Relaxed structures: PtNiCu2

The amount of Co in PtNiCu2 was varied, by putting it in place of one Cu atom (site 1 of 2) in cells of 32, 20 and 8 atoms. In each cell the atoms and the lattice relaxed.

Co substituting for Cu (site 1 of 2) in PtNiCu2 (I-4m2), 6.25% Co, spin-polarized, relaxed in PBEsol:
{"group": "I-4m2", "cell": {"a": 7.333, "c": 14.376}, "sites": [["Co", "2b", 0, 0, 0.5], ["Cu", "2a", 0, 0, 0], ["Cu", "4f", 0, 0.5, 0.5007], ["Cu", "8h", 0.2499, 0.2501, 0.25], ["Cu", "8i", 0, 0.2513, 0.8754], ["Cu", "8i", 0, 0.2519, 0.3744], ["Ni", "2c", 0, 0.5, 0.25], ["Ni", "2d", 0, 0.5, 0.75], ["Ni", "4e", 0, 0, 0.2491], ["Ni", "8g", 0.2461, 0.2461, 0.5], ["Pt", "8i", 0, 0.2468, 0.6254], ["Pt", "8i", 0, 0.2494, 0.1242]]}

Co substituting for Cu (site 1 of 2) in PtNiCu2 (I-4m2), 10% Co, spin-polarized, relaxed in PBEsol:
{"group": "I-4", "cell": {"a": 8.182, "c": 7.21}, "sites": [["Co", "2b", 0, 0, 0.5], ["Cu", "2c", 0, 0.5, 0.25], ["Cu", "8g", 0.0994, 0.6992, 0.0005], ["Cu", "8g", 0.1013, 0.2015, 0.7517], ["Ni", "2a", 0, 0, 0], ["Ni", "8g", 0.0991, 0.7044, 0.4993], ["Pt", "2d", 0, 0.5, 0.75], ["Pt", "8g", 0.0992, 0.1978, 0.2499]]}

Co substituting for Cu (site 1 of 2) in PtNiCu2 (I-4m2), 25% Co, spin-polarized, relaxed in PBEsol:
8
Lattice="-1.8179 1.8179 3.6246 1.8179 -1.8179 3.6246 3.6421 3.6421 0" pbc="T T T"
Ni 0 0 0
Cu 1.821 1.821 0
Pt 1.791 -0.026 1.812
Cu 0.023 1.841 1.812
Cu 3.619 1.801 1.812
Pt 1.851 3.669 1.812
Co 0 0 3.625
Ni 1.821 1.821 3.625
